Relaxed structures: Fe2Co4InSb

In Fe2Co4InSb, one In atom in 4 was replaced by Al, Sn or Hg. All runs used one cell of 32 atoms, in which the atoms and the lattice relaxed.

Al substituting for In in Fe2Co4InSb (R-3m), 1 in 4, spin-polarized, relaxed in PBE:
{"group": "R-3m", "cell": {"a": 8.443, "c": 20.634}, "sites": [["Al", "3a", 0, 0, 0], ["Co", "6c", 0, 0, 0.123], ["Co", "6c", 0, 0, 0.3769], ["Co", "18h", 0.001, 0.5005, 0.8723], ["Co", "18h", 0.0123, 0.5062, 0.6247], ["Fe", "6c", 0, 0, 0.2533], ["Fe", "18h", 0.0038, 0.5019, 0.7462], ["In", "9e", 0, 0.5, 0], ["Sb", "3b", 0, 0, 0.5], ["Sb", "9d", 0, 0.5, 0.5]]}

Sn substituting for In in Fe2Co4InSb (R-3m), 1 in 4, spin-polarized, relaxed in PBE:
{"group": "R-3m", "cell": {"a": 8.489, "c": 20.749}, "sites": [["Co", "6c", 0, 0, 0.1268], ["Co", "6c", 0, 0, 0.3769], ["Co", "18h", 0.0006, 0.5003, 0.8723], ["Co", "18h", 0.0023, 0.5012, 0.6231], ["Fe", "6c", 0, 0, 0.2534], ["Fe", "18h", 0.0018, 0.5009, 0.2529], ["In", "9e", 0, 0.5, 0], ["Sb", "3b", 0, 0, 0.5], ["Sb", "9d", 0, 0.5, 0.5], ["Sn", "3a", 0, 0, 0]]}

Hg substituting for In in Fe2Co4InSb (R-3m), 1 in 4, spin-polarized, relaxed in PBE:
{"group": "R-3m", "cell": {"a": 8.488, "c": 20.763}, "sites": [["Co", "6c", 0, 0, 0.1288], ["Co", "6c", 0, 0, 0.3774], ["Co", "18h", 0.0008, 0.5004, 0.1277], ["Co", "18h", 0.0027, 0.5013, 0.3774], ["Fe", "6c", 0, 0, 0.253], ["Fe", "18h", 0.0014, 0.5007, 0.7466], ["Hg", "3a", 0, 0, 0], ["In", "9e", 0, 0.5, 0], ["Sb", "3b", 0, 0, 0.5], ["Sb", "9d", 0, 0.5, 0.5]]}
